Relaxed structures: CdZnCl2Br2

Biaxial strain was applied to CdZnCl2Br2 in the (100) plane. Positive strain is tensile. Indices refer to the conventional cell of the ordered crystal (Cm). The atoms and the rest of the lattice relaxed, so that the only stress is the imposed one.

CdZnCl2Br2 (Cm), +1% biaxial strain in the (100) plane, relaxed in r2SCAN+D3(BJ) (VASP):
{"group": "Cm", "cell": {"a": 12.295, "b": 3.811, "c": 6.625, "beta": 102.4}, "sites": [["Br", "2a", 0.125, 0, 0.3966], ["Br", "2a", 0.371, 0, 0.135], ["Cd", "2a", 0.0005, 0, 0.9978], ["Cl", "2a", 0.1147, 0.5, 0.8578], ["Cl", "2a", 0.389, 0.5, 0.6086], ["Zn", "2a", 0.4997, 0, 0.5041]]}

CdZnCl2Br2 (Cm), +1% biaxial strain in the (100) plane, relaxed in PBE+D3(BJ) (VASP):
{"group": "Cm", "cell": {"a": 12.331, "b": 3.826, "c": 6.646, "beta": 102.45}, "sites": [["Br", "2a", 0.1256, 0, 0.3969], ["Br", "2a", 0.3704, 0, 0.1344], ["Cd", "2a", 0.0007, 0, 0.9982], ["Cl", "2a", 0.1154, 0.5, 0.8583], ["Cl", "2a", 0.3884, 0.5, 0.6085], ["Zn", "2a", 0.4995, 0, 0.5037]]}

CdZnCl2Br2 (Cm), +2% biaxial strain in the (100) plane, relaxed in r2SCAN+D3(BJ) (VASP):
{"group": "Cm", "cell": {"a": 12.209, "b": 3.849, "c": 6.691, "beta": 102.53}, "sites": [["Br", "2a", 0.1247, 0, 0.3961], ["Br", "2a", 0.3718, 0, 0.1358], ["Cd", "2a", 0.0005, 0, 0.9974], ["Cl", "2a", 0.114, 0.5, 0.857], ["Cl", "2a", 0.3892, 0.5, 0.609], ["Zn", "2a", 0.4998, 0, 0.5046]]}

CdZnCl2Br2 (Cm), +2% biaxial strain in the (100) plane, relaxed in PBE+D3(BJ) (VASP):
{"group": "Cm", "cell": {"a": 12.242, "b": 3.864, "c": 6.711, "beta": 102.61}, "sites": [["Br", "2a", 0.1253, 0, 0.3965], ["Br", "2a", 0.371, 0, 0.1351], ["Cd", "2a", 0.0005, 0, 0.9978], ["Cl", "2a", 0.1147, 0.5, 0.8579], ["Cl", "2a", 0.3887, 0.5, 0.6087], ["Zn", "2a", 0.4997, 0, 0.504]]}

CdZnCl2Br2 (Cm), +3% biaxial strain in the (100) plane, relaxed in r2SCAN+D3(BJ) (VASP):
{"group": "Cm", "cell": {"a": 12.109, "b": 3.886, "c": 6.756, "beta": 102.69}, "sites": [["Br", "2a", 0.1245, 0, 0.3958], ["Br", "2a", 0.3723, 0, 0.1364], ["Cd", "2a", 0.0003, 0, 0.9969], ["Cl", "2a", 0.1134, 0.5, 0.8566], ["Cl", "2a", 0.3894, 0.5, 0.6093], ["Zn", "2a", 0.0001, 0.5, 0.505]]}

CdZnCl2Br2 (Cm), +3% biaxial strain in the (100) plane, relaxed in PBE+D3(BJ) (VASP):
{"group": "Cm", "cell": {"a": 12.153, "b": 3.902, "c": 6.777, "beta": 102.8}, "sites": [["Br", "2a", 0.1251, 0, 0.3961], ["Br", "2a", 0.3717, 0, 0.1358], ["Cd", "2a", 0.0003, 0, 0.9973], ["Cl", "2a", 0.1141, 0.5, 0.8574], ["Cl", "2a", 0.3889, 0.5, 0.609], ["Zn", "2a", 0, 0.5, 0.5044]]}

CdZnCl2Br2 (Cm), +3% biaxial strain in the (100) plane, other dimensions held, relaxed in r2SCAN+D3(BJ) (VASP):
{"group": "Cm", "cell": {"a": 12.402, "b": 3.886, "c": 6.756, "beta": 102.65}, "sites": [["Br", "2a", 0.1224, 0, 0.3955], ["Br", "2a", 0.3747, 0, 0.1369], ["Cd", "2a", 0.0001, 0, 0.997], ["Cl", "2a", 0.1108, 0.5, 0.8569], ["Cl", "2a", 0.3918, 0.5, 0.6091], ["Zn", "2a", 0.0001, 0.5, 0.5047]]}

CdZnCl2Br2 (Cm), +3% biaxial strain in the (100) plane, other dimensions held, relaxed in PBE+D3(BJ) (VASP):
{"group": "Cm", "cell": {"a": 12.436, "b": 3.902, "c": 6.777, "beta": 102.63}, "sites": [["Br", "2a", 0.123, 0, 0.3953], ["Br", "2a", 0.3739, 0, 0.1365], ["Cd", "2a", 0.5, 0.5, 0.9973], ["Cl", "2a", 0.1116, 0.5, 0.8576], ["Cl", "2a", 0.3913, 0.5, 0.609], ["Zn", "2a", 0.0002, 0.5, 0.5043]]}
